Relaxed structures from a DFT study of Be on Ga's site in Ga2O3 (C2/m); tetrahedral Ga site

They can include metastable forms, forms that only their symmetry keeps from distorting, and reference structures, such as a clean host or a free molecule. Many lattices were held, and may come from another functional.

A supercell with the defect (1 Be, 35 Ga and 54 O atoms, charge -1), relaxed in r2SCAN:
90
Lattice="0 9.1397 0 7.5287 4.5699 -5.651 -10.8849 0 -5.6579" pbc="T T T"
O -3.595 5.96 -9.914
O -3.632 9.139 -9.937
O -3.596 12.317 -9.915
Ga -2.693 7.544 -9.655
Ga -2.693 10.734 -9.655
Be -2.735 4.569 -9.628
O -5.967 4.57 -9.095
O 0.235 6.116 -9.081
O -5.883 7.606 -9.102
O 0.235 9.139 -9.096
O -5.883 10.673 -9.102
O 0.236 12.163 -9.081
O -2.27 4.567 -8.014
O -2.207 7.622 -7.876
O -2.207 10.653 -7.876
Ga -5.446 4.569 -7.334
Ga 0.711 6.097 -7.314
Ga -5.474 7.616 -7.307
Ga 0.699 9.139 -7.321
Ga -5.475 10.662 -7.307
Ga 0.711 12.181 -7.314
O -4.475 3.04 -7.015
O 1.697 4.569 -7.016
O -4.474 6.099 -7.016
O 1.701 7.622 -7.017
O -4.477 9.139 -7.022
O 1.701 10.656 -7.017
Ga -2.539 3.087 -6.813
Ga -2.539 6.046 -6.815
Ga -8.683 4.569 -6.697
Ga 3.609 4.569 -6.686
Ga 3.614 7.61 -6.685
Ga -2.56 9.138 -6.708
Ga 3.614 10.667 -6.685
Ga -8.719 1.495 -6.631
Ga -8.719 7.643 -6.63
O -6.806 1.523 -5.994
O -0.656 3.053 -6.04
O -6.787 4.569 -6.012
O 5.485 4.569 -6.014
O -0.657 6.084 -6.04
O -6.805 7.615 -5.994
O 5.507 7.612 -6.008
O -0.647 9.139 -6.023
O 5.507 10.665 -6.008
O -8.856 3.052 -5.292
O -2.705 4.568 -5.342
O -8.856 6.087 -5.292
O 3.449 6.099 -5.287
O -2.712 7.626 -5.304
O 3.442 9.139 -5.275
O -2.712 10.651 -5.305
O 3.449 12.179 -5.286
O -8.924 9.139 -5.23
Ga -6.953 3.049 -4.609
Ga -0.814 4.569 -4.644
Ga -6.953 6.089 -4.61
Ga 5.398 6.069 -4.589
Ga -0.833 7.616 -4.624
Ga -7.049 9.139 -4.573
Ga 5.346 9.139 -4.596
Ga -0.833 10.663 -4.624
Ga 5.397 12.21 -4.588
O -5.035 3.052 -4.268
O 1.106 4.568 -4.277
O -5.035 6.085 -4.268
O 1.092 7.61 -4.284
O -5.08 9.138 -4.266
O 1.092 10.667 -4.284
Ga -4.056 1.511 -4
Ga 2.111 3.042 -3.97
Ga -4.019 4.569 -4.001
Ga 2.111 6.095 -3.97
Ga -4.055 7.626 -4
Ga 2.083 9.138 -3.969
O -1.181 3.055 -3.47
O -1.181 6.084 -3.47
O -1.163 9.139 -3.449
O -3.577 1.521 -2.213
O 2.547 3.027 -2.185
O -3.561 4.568 -2.207
O 2.546 6.111 -2.185
O -3.577 7.616 -2.213
O 2.546 9.139 -2.186
Ga -0.709 3.053 -1.692
Ga -0.709 6.087 -1.692
Ga -0.701 9.14 -1.662
O 0.277 1.532 -1.399
O 0.29 4.57 -1.398
O 0.277 7.608 -1.399

A supercell with the defect (1 Be, 63 Ga and 96 O atoms, charge -1), relaxed in r2SCAN:
160
Lattice="0 -12.1863 0 10.8849 0 5.6579 -2.7817 -6.0931 11.3065" pbc="T T T"
O -0.241 -10.806 1.395
O -0.275 -7.647 1.377
O -0.275 -4.54 1.377
O -0.241 -1.382 1.394
Be 0.623 -12.187 1.682
Ga 0.674 -9.238 1.655
Ga 0.697 -6.094 1.665
Ga 0.674 -2.95 1.655
O 3.594 -10.639 2.228
O 3.588 -7.609 2.208
O 3.588 -4.577 2.208
O 3.594 -1.547 2.228
O 1.097 -12.188 3.294
O 1.16 -9.138 3.433
O 1.16 -3.05 3.433
O 1.154 -6.094 3.45
Ga 4.064 -10.659 3.996
Ga 4.05 -7.614 3.986
Ga 4.05 -4.571 3.986
Ga 4.064 -1.527 3.996
O 5.053 -12.186 4.29
O 5.053 -9.131 4.289
O 5.051 -6.093 4.283
O 5.053 -3.055 4.289
Ga 0.826 -13.663 4.497
Ga 0.827 -10.713 4.495
Ga 6.966 -12.186 4.618
Ga 6.968 -9.147 4.624
Ga 0.807 -7.628 4.605
Ga 6.963 -6.092 4.622
Ga 0.807 -4.56 4.606
Ga 6.968 -3.038 4.624
O 2.702 -13.701 5.275
O 8.84 -12.186 5.292
O 2.701 -10.672 5.274
O 8.862 -9.144 5.303
O 2.709 -7.615 5.291
O 8.856 -6.093 5.302
O 2.709 -4.572 5.291
O 8.862 -3.042 5.303
O 0.653 -12.187 5.969
O 6.805 -10.657 6.015
O 0.65 -9.13 6.007
O 6.798 -7.617 6.025
O 0.644 -6.093 6.02
O 6.798 -4.57 6.025
O 0.65 -3.056 6.007
O 6.805 -1.529 6.015
Ga 2.535 -12.187 6.675
Ga 8.753 -10.69 6.716
Ga 2.524 -9.145 6.686
Ga 8.701 -7.625 6.709
Ga 2.531 -6.094 6.7
Ga 8.701 -4.562 6.709
Ga 2.524 -3.043 6.686
Ga 8.753 -1.497 6.716
O -1.68 -13.712 7.037
O 4.455 -12.187 7.029
O -1.68 -10.659 7.037
O 4.447 -9.147 7.027
O -1.69 -7.615 7.031
O 4.451 -6.094 7.028
O -1.69 -4.57 7.031
O 4.447 -3.04 7.027
Ga -0.676 -15.239 7.328
Ga 5.463 -13.709 7.315
Ga -0.672 -12.186 7.297
Ga 5.463 -10.665 7.315
Ga -0.675 -9.133 7.329
Ga 5.441 -7.621 7.32
Ga -0.691 -6.092 7.343
Ga 5.441 -4.566 7.32
O 2.18 -13.704 7.85
O 2.179 -10.67 7.85
O 8.27 -12.187 7.867
O 8.353 -9.155 7.861
O 2.188 -7.619 7.861
O 8.344 -6.094 7.864
O 2.188 -4.569 7.861
O 8.353 -3.032 7.861
O -0.228 -15.25 9.113
O 5.906 -13.715 9.102
O -0.218 -12.186 9.087
O 5.906 -10.657 9.101
O -0.228 -9.121 9.114
O 5.911 -7.616 9.1
O -0.23 -6.092 9.123
O 5.911 -4.571 9.1
Ga 2.649 -13.71 9.629
Ga 8.804 -12.187 9.622
Ga 2.649 -10.664 9.629
Ga 8.791 -9.142 9.647
Ga 2.625 -7.615 9.648
Ga 8.787 -6.094 9.649
Ga 2.625 -4.573 9.648
Ga 8.791 -3.046 9.647
O 3.637 -15.238 9.927
O 9.777 -13.713 9.95
O 3.646 -12.187 9.925
O 9.777 -10.661 9.95
O 3.637 -9.136 9.927
O 9.778 -7.616 9.94
O 3.635 -6.094 9.927
O 9.778 -4.571 9.94
Ga -0.608 -16.783 10.329
Ga 5.549 -15.236 10.265
Ga -0.578 -13.716 10.254
Ga 5.562 -12.186 10.258
Ga -0.578 -10.655 10.254
Ga 5.549 -9.137 10.265
Ga -0.608 -7.586 10.33
Ga 5.547 -6.093 10.265
O 1.317 -13.706 10.946
O 7.458 -12.186 10.943
O 1.317 -10.666 10.946
O 1.304 -16.753 10.968
O 7.445 -15.237 10.95
O 7.445 -9.135 10.95
O 1.304 -7.619 10.968
O 7.442 -6.093 10.954
O -0.748 -15.228 11.669
O 5.394 -13.708 11.663
O -0.744 -12.186 11.657
O 5.394 -10.664 11.663
O -0.748 -9.144 11.669
O 5.381 -7.612 11.669
O -0.815 -6.093 11.734
O 5.381 -4.574 11.669
Ga 7.297 -13.708 12.344
Ga 1.152 -12.186 12.346
Ga 7.297 -10.664 12.344
Ga 1.144 -15.23 12.355
Ga 1.143 -9.142 12.355
Ga 7.282 -7.614 12.363
Ga 1.052 -6.092 12.392
Ga 7.281 -4.573 12.363
O 3.062 -15.224 12.685
O 3.07 -12.186 12.69
O 3.062 -9.147 12.685
O 3.021 -6.092 12.689
Ga 4.03 -16.765 12.976
Ga 4.066 -13.709 12.985
Ga 4.066 -10.661 12.985
Ga 4.03 -7.606 12.976
O 6.922 -15.226 13.508
O 6.927 -12.186 13.507
O 6.922 -9.147 13.508
O 6.93 -6.093 13.526
O 4.523 -16.755 14.75
O 4.537 -13.71 14.765
O 4.537 -10.661 14.764
O 4.523 -7.616 14.75
Ga 7.399 -15.226 15.283
Ga 7.399 -12.186 15.285
Ga 7.399 -9.146 15.283
Ga 7.409 -6.093 15.311
O 8.386 -16.746 15.57
O 8.395 -13.705 15.575
O 8.395 -10.667 15.575
O 8.386 -7.626 15.57

A supercell with the defect (1 Be, 35 Ga and 54 O atoms, charge -1), relaxed in HSE06:
90
Lattice="0 9.1259 0 7.529 4.563 -5.6313 -10.8985 0 -5.6559" pbc="T T T"
O -3.608 5.955 -9.902
O -3.643 9.126 -9.925
O -3.608 12.296 -9.902
Be -2.752 4.563 -9.614
Ga -2.709 7.533 -9.642
Ga -2.709 10.718 -9.642
O -5.962 4.563 -9.077
O 0.245 6.106 -9.059
O -5.877 7.595 -9.086
O 0.244 9.126 -9.073
O -5.877 10.657 -9.086
O 0.245 12.146 -9.059
O -2.292 4.563 -8.001
O -2.236 7.612 -7.865
O -2.236 10.64 -7.865
Ga -5.449 4.563 -7.32
Ga 0.711 6.088 -7.295
Ga -5.476 7.606 -7.294
Ga 0.7 9.126 -7.302
Ga -5.477 10.647 -7.294
Ga 0.711 12.164 -7.295
O -4.485 3.037 -7.003
O 1.688 4.563 -6.998
O -4.485 6.09 -7.004
O 1.692 7.61 -6.999
O -4.489 9.126 -7.009
O 1.692 10.642 -6.999
Ga -2.547 3.086 -6.808
Ga -2.547 6.039 -6.808
Ga -8.697 4.563 -6.698
Ga 3.603 4.563 -6.671
Ga 3.608 7.599 -6.671
Ga -2.57 9.126 -6.697
Ga 3.609 10.652 -6.671
Ga -8.733 1.494 -6.629
Ga -8.733 7.632 -6.629
O -6.817 1.523 -6
O -0.665 3.05 -6.039
O -6.8 4.563 -6.016
O 5.481 4.563 -6.005
O -0.665 6.076 -6.038
O -6.817 7.603 -6
O 5.502 7.602 -6
O -0.655 9.126 -6.02
O 5.502 10.65 -6
O -8.865 3.046 -5.283
O -2.711 4.562 -5.325
O -8.865 6.079 -5.283
O 3.446 6.09 -5.265
O -2.717 7.619 -5.286
O 3.441 9.126 -5.253
O -2.717 10.632 -5.285
O 3.446 12.161 -5.265
O -8.93 9.126 -5.226
Ga -6.962 3.045 -4.606
Ga -0.82 4.563 -4.634
Ga -6.962 6.081 -4.606
Ga 5.399 6.06 -4.571
Ga -0.84 7.606 -4.611
Ga -7.062 9.126 -4.568
Ga 5.347 9.126 -4.58
Ga -0.84 10.646 -4.611
Ga 5.399 12.193 -4.571
O -5.041 3.047 -4.271
O 1.103 4.563 -4.273
O -5.041 6.078 -4.271
O 1.09 7.6 -4.279
O -5.085 9.125 -4.268
O 1.09 10.651 -4.279
Ga -4.07 1.509 -4
Ga 2.099 3.039 -3.966
Ga -4.035 4.562 -4.002
Ga 2.099 6.087 -3.966
Ga -4.07 7.616 -4
Ga 2.073 9.126 -3.964
O -1.166 3.051 -3.46
O -1.166 6.075 -3.46
O -1.147 9.126 -3.437
O -3.602 1.519 -2.217
O 2.526 3.025 -2.185
O -3.587 4.563 -2.212
O 2.526 6.1 -2.185
O -3.602 7.606 -2.217
O 2.526 9.126 -2.186
Ga -0.704 3.048 -1.686
Ga -0.704 6.078 -1.686
Ga -0.695 9.126 -1.653
O 0.273 1.531 -1.391
O 0.285 4.563 -1.392
O 0.273 7.596 -1.391

A supercell with the defect (1 Be, 35 Ga and 54 O atoms, charge -1), relaxed in PBEsol:
90
Lattice="0 9.148 0 7.5225 4.574 -5.6366 -10.8866 0 -5.6577" pbc="T T T"
O -3.601 5.965 -9.905
O -3.641 9.147 -9.926
O -3.601 12.33 -9.905
Be -2.734 4.574 -9.626
Ga -2.706 7.551 -9.645
Ga -2.707 10.744 -9.645
O -5.982 4.575 -9.087
O 0.221 6.122 -9.066
O -5.896 7.614 -9.094
O 0.22 9.148 -9.082
O -5.896 10.684 -9.094
O 0.222 12.175 -9.066
O -2.272 4.573 -8.008
O -2.207 7.63 -7.87
O -2.208 10.665 -7.87
Ga -5.447 4.575 -7.33
Ga 0.71 6.103 -7.304
Ga -5.476 7.624 -7.301
Ga 0.698 9.148 -7.311
Ga -5.477 10.673 -7.301
Ga 0.71 12.193 -7.304
O -4.48 3.044 -7.007
O 1.691 4.574 -7.006
O -4.48 6.106 -7.009
O 1.695 7.63 -7.008
O -4.483 9.149 -7.017
O 1.695 10.667 -7.007
Ga -2.542 3.093 -6.813
Ga -2.542 6.053 -6.813
Ga -8.685 4.574 -6.701
Ga 3.604 4.573 -6.678
Ga 3.609 7.617 -6.677
Ga -2.565 9.147 -6.706
Ga 3.609 10.677 -6.677
Ga -8.723 1.498 -6.631
Ga -8.723 7.65 -6.631
O -6.809 1.524 -5.99
O -0.66 3.056 -6.033
O -6.79 4.574 -6.009
O 5.481 4.574 -6.002
O -0.66 6.091 -6.033
O -6.809 7.624 -5.99
O 5.502 7.62 -5.995
O -0.652 9.148 -6.016
O 5.502 10.676 -5.995
O -8.859 3.055 -5.293
O -2.709 4.574 -5.339
O -8.859 6.094 -5.293
O 3.444 6.105 -5.278
O -2.717 7.633 -5.303
O 3.435 9.148 -5.266
O -2.717 10.663 -5.303
O 3.444 12.191 -5.278
O -8.932 9.148 -5.225
Ga -6.955 3.053 -4.605
Ga -0.818 4.575 -4.636
Ga -6.955 6.095 -4.605
Ga 5.394 6.076 -4.575
Ga -0.838 7.623 -4.617
Ga -7.053 9.148 -4.568
Ga 5.339 9.149 -4.583
Ga -0.838 10.674 -4.617
Ga 5.394 12.222 -4.575
O -5.036 3.054 -4.264
O 1.103 4.573 -4.269
O -5.036 6.091 -4.265
O 1.089 7.617 -4.277
O -5.082 9.147 -4.263
O 1.089 10.677 -4.277
Ga -4.06 1.513 -3.999
Ga 2.104 3.046 -3.964
Ga -4.024 4.573 -3.999
Ga 2.104 6.101 -3.965
Ga -4.06 7.633 -3.999
Ga 2.075 9.148 -3.961
O -1.192 3.059 -3.467
O -1.192 6.091 -3.467
O -1.173 9.149 -3.446
O -3.571 1.522 -2.216
O 2.551 3.03 -2.182
O -3.555 4.573 -2.209
O 2.55 6.117 -2.182
O -3.571 7.624 -2.216
O 2.549 9.148 -2.181
Ga -0.708 3.056 -1.693
Ga -0.707 6.093 -1.692
Ga -0.7 9.149 -1.663
O 0.275 1.534 -1.4
O 0.288 4.575 -1.398
O 0.275 7.616 -1.4
